Computed properties of Y4Zr3ScP4 (C2/m)

This crystal was modelled from YScP (I4/mmm) by replacing 75% of the Sc by Zr in an ordered pattern.

We optimised the atoms and lattice with plane-wave r2SCAN, keeping the symmetry. For comparison we relaxed it with PBEsol and the machine-learned potential MACE-MPA-0.

Computing times, on virtual CPUs of a shared AMD EPYC server
Method | k-points | One run
r2SCAN | 6×6×6 | 2.5 min on 1 CPU
PBEsol | 6×6×6 | 84 s on 1 CPU
MACE-MPA-0 | n/a | under 1 s on 1 CPU
One run is the wall time to compute the 12-atom cell from scratch, at fixed geometry with those k-points, plus any analysis of its bands, orbitals and charges, which differs between methods.

The formation energy's elemental references include orthorhombic P. The density of states is a broadened average over interpolated bands, and can be 20% or more from the value at the Fermi level itself.

Property | r2SCAN | PBEsol | MACE-MPA-0
Formation energy (eV/atom) | −1.188 | −1.155 | −1.077
Volume per atom (Å³) | 20.85 | 20.10 | 20.63
Bulk modulus (GPa) | n/a | 104 | 93
Density of states within 0.4 eV of E_F (states/eV per atom) | 0.87 | 0.87 | n/a
Shear modulus (GPa) | n/a | 63 | 53
Debye temperature from elasticity (K) | n/a | 410 | 380

It has no band gap in r2SCAN, and the states at the Fermi level are mainly Y d and Zr d.

At 0 K, r2SCAN finds no imaginary vibration at the zone centre. Its r2SCAN energy of mixing from YScP and YZrP in the I4/mmm structure is +12 meV/atom.

The crystal is monoclinic (C2/m). Its primitive cell in extended XYZ format, in Å:
12
Lattice="-4.0037 4.0256 0 -4.0073 -4.0292 0 2.0036 2.0146 7.7543" pbc="T T T"
P -4.003 4.025 5.738
P -4.006 -0.001 5.738
P -2.002 2.013 2.016
P -6.007 2.01 2.016
Zr -4.005 2.012 0
Zr -4.006 -2.015 0
Zr -2.003 -0.001 0
Sc -6.008 -0.003 0
Y -0.011 -0.003 2.762
Y -3.994 0.001 2.762
Y -1.991 2.015 4.993
Y -2.015 -2.017 4.993